Relaxed structures: Co5Pd4Ni

The amount of Pt in Co5Pd4Ni was varied, by putting it in place of one Co atom (site 3 of 5) in cells of 40 and 10 atoms. In each cell the atoms and the lattice relaxed.

Co5Pd4Ni (P3m1), spin-polarized, relaxed in r2SCAN (our DFT code):
{"group": "P3m1", "cell": {"a": 2.639, "c": 20.975}, "sites": [["Co", "1b", "1/3", "2/3", 0.0616], ["Co", "1c", "2/3", "1/3", 0.1511], ["Co", "1c", "2/3", "1/3", 0.3567], ["Co", "1c", "2/3", "1/3", 0.5387], ["Co", "1c", "2/3", "1/3", 0.7439], ["Ni", "1b", "1/3", "2/3", 0.4481], ["Pd", "1b", "1/3", "2/3", 0.2542], ["Pd", "1b", "1/3", "2/3", 0.6406], ["Pd", "1b", "1/3", "2/3", 0.8449], ["Pd", "1c", "2/3", "1/3", 0.9601]]}

Co5Pd4Ni (P3m1), spin-polarized, relaxed in AM05 (VASP):
{"group": "P3m1", "cell": {"a": 2.611, "c": 20.744}, "sites": [["Co", "1b", "1/3", "2/3", 0.0612], ["Co", "1c", "2/3", "1/3", 0.1506], ["Co", "1c", "2/3", "1/3", 0.3561], ["Co", "1c", "2/3", "1/3", 0.54], ["Co", "1c", "2/3", "1/3", 0.744], ["Ni", "1b", "1/3", "2/3", 0.448], ["Pd", "1b", "1/3", "2/3", 0.2537], ["Pd", "1b", "1/3", "2/3", 0.6422], ["Pd", "1b", "1/3", "2/3", 0.8447], ["Pd", "1c", "2/3", "1/3", 0.9594]]}

Pt substituting for Co (site 3 of 5) in Co5Pd4Ni (P3m1), 5% Pt, spin-polarized, relaxed in r2SCAN (our DFT code):
{"group": "P3m1", "cell": {"a": 5.282, "c": 21.139}, "sites": [["Co", "1a", 0, 0, 0.1486], ["Co", "1a", 0, 0, 0.5405], ["Co", "1a", 0, 0, 0.7448], ["Co", "1b", "1/3", "2/3", 0.0602], ["Co", "3d", 0.0002, 0.5001, 0.7449], ["Co", "3d", 0.0007, 0.5004, 0.149], ["Co", "3d", 0.0019, 0.5009, 0.541], ["Co", "3d", 0.3333, 0.1667, 0.0601], ["Co", "3d", 0.5019, 0.0037, 0.3565], ["Ni", "1b", "1/3", "2/3", 0.4491], ["Ni", "3d", 0.3411, 0.1706, 0.4514], ["Pd", "1a", 0, 0, 0.9595], ["Pd", "1b", "1/3", "2/3", 0.253], ["Pd", "1b", "1/3", "2/3", 0.6422], ["Pd", "1b", "1/3", "2/3", 0.8452], ["Pd", "3d", 0.3332, 0.1666, 0.8451], ["Pd", "3d", 0.3333, 0.1667, 0.6422], ["Pd", "3d", 0.3343, 0.1671, 0.25], ["Pd", "3d", 0.5, 0, 0.9595], ["Pt", "1a", 0, 0, 0.3576]]}

Pt substituting for Co (site 3 of 5) in Co5Pd4Ni (P3m1), 5% Pt, spin-polarized, relaxed in PBEsol (our DFT code):
{"group": "P3m1", "cell": {"a": 5.244, "c": 20.894}, "sites": [["Co", "1a", 0, 0, 0.1483], ["Co", "1a", 0, 0, 0.5413], ["Co", "1a", 0, 0, 0.7445], ["Co", "1b", "1/3", "2/3", 0.06], ["Co", "3d", 0.0019, 0.501, 0.1488], ["Co", "3d", 0.0041, 0.502, 0.5417], ["Co", "3d", 0.3343, 0.1672, 0.0601], ["Co", "3d", 0.5005, 0.001, 0.7447], ["Co", "3d", 0.5038, 0.0076, 0.3563], ["Ni", "1b", "1/3", "2/3", 0.4485], ["Ni", "3d", 0.3417, 0.1708, 0.4514], ["Pd", "1a", 0, 0, 0.9591], ["Pd", "1b", "1/3", "2/3", 0.2533], ["Pd", "1b", "1/3", "2/3", 0.6438], ["Pd", "1b", "1/3", "2/3", 0.8447], ["Pd", "3d", 0, 0.5, 0.9589], ["Pd", "3d", 0.3332, 0.1666, 0.8448], ["Pd", "3d", 0.3333, 0.1667, 0.6432], ["Pd", "3d", 0.3347, 0.1674, 0.2498], ["Pt", "1a", 0, 0, 0.3573]]}

Pt substituting for Co (site 3 of 5) in Co5Pd4Ni (P3m1), 20% Pt, spin-polarized, relaxed in r2SCAN (our DFT code):
10
Lattice="2.6698 0 0 -1.3349 2.3121 0 0 0 21.3022" pbc="T T T"
Co 0 1.541 1.206
Co 1.335 0.771 3.078
Pd 0 1.541 5.178
Pt 1.335 0.771 7.624
Ni 0 1.541 9.769
Co 1.335 0.771 11.615
Pd 0 1.541 13.744
Co 1.335 0.771 15.901
Pd 0 1.541 18
Pd 1.335 0.771 20.396

Pt substituting for Co (site 3 of 5) in Co5Pd4Ni (P3m1), 20% Pt, spin-polarized, relaxed in PBEsol (our DFT code):
10
Lattice="2.6499 0 0 -1.325 2.2949 0 0 0 21.0743" pbc="T T T"
Co 0 1.53 1.188
Co 1.325 0.765 3.029
Pd 0 1.53 5.116
Pt 1.325 0.765 7.522
Ni 0 1.53 9.665
Co 1.325 0.765 11.523
Pd 0 1.53 13.632
Co 1.325 0.765 15.729
Pd 0 1.53 17.801
Pd 1.325 0.765 20.167

Pt substituting for Co (site 3 of 5) in Co5Pd4Ni (P3m1), 20% Pt, spin-polarized, relaxed in AM05 (VASP):
10
Lattice="2.6441 0 0 -1.322 2.2898 0 0 0 21.0301" pbc="T T T"
Co 0 1.527 1.185
Co 1.322 0.763 3.024
Pd 0 1.527 5.106
Pt 1.322 0.763 7.504
Ni 0 1.527 9.642
Co 1.322 0.763 11.501
Pd 0 1.527 13.604
Co 1.322 0.763 15.696
Pd 0 1.527 17.763
Pd 1.322 0.763 20.124

Pt substituting for Co (site 3 of 5) in Co5Pd4Ni (P3m1), 20% Pt, spin-polarized, relaxed in HSE06 (our DFT code):
10
Lattice="2.7245 0 0 -1.3622 2.3595 0 0 0 21.5035" pbc="T T T"
Co 0 1.573 1.195
Co 1.362 0.786 3.122
Pd 0 1.573 5.24
Pt 1.362 0.786 7.652
Ni 0 1.573 9.738
Co 1.362 0.786 11.738
Pd 0 1.573 13.934
Co 1.362 0.786 16.077
Pd 0 1.573 18.22
Pd 1.362 0.786 20.603
